Relaxed structures: Au5Sn

Films of Au5Sn with (10-10) faces were cut to different thicknesses. Each has the bulk's composition, and bare surfaces. The in-plane lattice was held at the bulk's, and all atoms relaxed.

The (10-10) surface of Au5Sn (R32), 4.4 Å film, relaxed in PBEsol:
18
Lattice="5.0801 0 0 0 14.3991 0 0 0 15.9967" pbc="T T F"
Au 4.097 12.486 6.336
Sn 2.554 5.305 6.396
Au 3.148 9.916 6.567
Au 3.704 2.879 6.714
Au 2.615 0.323 6.877
Au 4.193 7.47 6.864
Au 1.557 12.074 7.136
Au 0.138 4.988 7.707
Au 1.135 2.4 7.998
Sn 0.576 9.599 7.998
Au 0.138 14.211 8.29
Au 1.557 7.125 8.861
Au 2.615 4.476 9.119
Au 4.193 11.729 9.132
Au 3.704 1.921 9.283
Au 3.148 9.283 9.43
Sn 2.554 13.894 9.601
Au 4.097 6.713 9.661

The (10-10) surface of Au5Sn (R32), 5.9 Å film, relaxed in PBEsol:
24
Lattice="5.0801 0 0 0 14.3991 0 0 0 17.4686" pbc="T T F"
Au 2.717 0.389 6.645
Au 4.039 2.827 6.629
Sn 2.675 5.219 6.633
Au 4.012 12.275 6.847
Au 4.196 7.564 7.132
Au 2.685 9.853 7.067
Au 0.171 0.331 7.198
Au 1.479 12.325 7.243
Au 1.488 2.738 7.51
Au 0.149 5.106 7.943
Au 1.65 7.49 8.076
Sn 0.14 10.028 8.094
Au 4.19 2.109 9.393
Sn 2.68 13.971 9.375
Au 2.689 4.493 9.526
Au 4.028 6.862 9.959
Au 4.019 11.674 10.226
Au 1.656 2.035 10.336
Au 2.711 9.268 10.271
Au 0.145 14.146 10.402
Au 1.472 11.723 10.621
Sn 0.135 4.38 10.836
Au 1.499 6.772 10.84
Au 0.177 9.211 10.824

The (10-10) surface of Au5Sn (R32), 7.4 Å film, relaxed in PBEsol:
30
Lattice="5.0801 0 0 0 14.3991 0 0 0 18.9404" pbc="T T F"
Sn 2.921 5.441 6.27
Au 3.832 12.587 6.44
Au 2.473 0.663 6.684
Au 4.371 7.766 6.762
Au 2.857 10.088 6.94
Au 3.886 3.004 7.09
Au 1.301 12.414 7.129
Au 4.994 0.415 7.592
Au 0.428 5.237 7.568
Au 1.859 7.596 8.008
Sn 0.326 10.043 8.213
Au 1.326 2.704 8.453
Au 2.949 4.875 9.107
Au 3.899 12.418 9.217
Sn 1.959 0 9.47
Au 4.475 7.2 9.47
Au 3.899 1.981 9.723
Au 2.949 9.524 9.834
Au 1.326 11.695 10.487
Sn 0.326 4.356 10.728
Au 1.859 6.803 10.932
Au 4.994 13.984 11.349
Au 0.428 9.163 11.372
Au 1.301 1.986 11.811
Au 3.886 11.395 11.851
Au 2.857 4.311 12
Au 4.371 6.633 12.179
Au 2.473 13.736 12.257
Au 3.832 1.812 12.501
Sn 2.921 8.958 12.671

The (10-10) surface of Au5Sn (R32), 8.8 Å film, relaxed in PBEsol:
36
Lattice="5.0801 0 0 0 14.3991 0 0 0 20.4122" pbc="T T F"
Sn 2.674 4.88 6.495
Au 2.574 0.158 6.746
Au 3.951 12.145 6.731
Au 4.056 2.497 6.798
Au 4.037 7.308 6.808
Au 2.583 9.688 6.777
Au 1.448 12.108 7.642
Au 0.144 4.95 7.695
Sn 0.016 9.714 7.788
Au 0.034 0.082 7.949
Au 1.524 2.52 7.883
Au 1.573 7.335 8.007
Au 2.65 4.771 9.374
Sn 2.6 0.033 9.537
Au 4.335 2.399 9.597
Au 4.341 12.086 9.575
Au 4.314 7.13 9.685
Au 2.867 9.608 9.737
Au 0.327 9.591 10.676
Au 1.774 12.069 10.728
Au 1.795 2.4 10.815
Au 1.801 7.113 10.837
Sn 0.06 4.767 10.875
Au 0.11 0.029 11.038
Au 4.113 11.864 12.406
Au 4.064 2.28 12.529
Au 2.574 4.717 12.463
Sn 2.556 9.485 12.624
Au 2.684 14.249 12.717
Au 3.988 7.091 12.77
Au 1.516 2.303 13.614
Au 0.043 9.511 13.635
Au 1.497 11.891 13.605
Au 0.034 4.642 13.667
Au 1.411 7.053 13.681
Sn 0.134 14.318 13.917
